Zn2MnGe2 (Imm2)

This crystal was derived from Hg2CrGe2 (Imm2; itself made from CrB4 by substitution) by replacing Hg by Zn, then replacing Cr by Mn.

PBEsol: plane-wave DFT (VASP), gave the structure
PET-OMat-S: machine-learned potential, relaxed for itself

Computing times, on virtual CPUs of a shared server
Method | k-points | One run
PBEsol (VASP) | 11×11×11 | 2.4 min on 16 CPUs
PET-OMat-S | n/a | under 1 s on 1 CPU
One run is the wall time to compute the 5-atom cell from scratch, at fixed geometry with those k-points, plus any analysis of its bands, orbitals and charges, which differs between methods.

A machine-learned potential finds that this structure, once disturbed, distorts and gains at least 36 meV per atom. The density of states is a broadened average over interpolated bands, and can be 20% or more from the value at the Fermi level itself. The formation energy's elemental references include antiferromagnetic fcc Mn. The spins were started parallel, and another order may lie lower.

The crystal is orthorhombic (Imm2). Its primitive cell in extended XYZ format, in Å:
5
Lattice="-2.0703 2.8 3.595 2.0703 -2.8 3.595 2.0703 2.8 -3.595" pbc="T T T"
Mn 0 0 0
Ge 0 1.345 2.399
Ge 2.07 1.455 -1.196
Zn 0 1.353 4.791
Zn 2.07 1.447 1.196

Formation energy (eV/atom): PBEsol gives 0.200, PET-OMat-S gives 0.159
Spin moment per atom (μB): PBEsol gives 0.58
Volume per atom (Å³): PBEsol gives 16.67, PET-OMat-S gives 18.27
Density of states at E_F (states/eV per atom): PBEsol gives 0.44

It has no band gap in PBEsol.

At 0 K, PET-OMat-S finds almost no stiffness against one strain. In PBEsol it is unstable against its elements.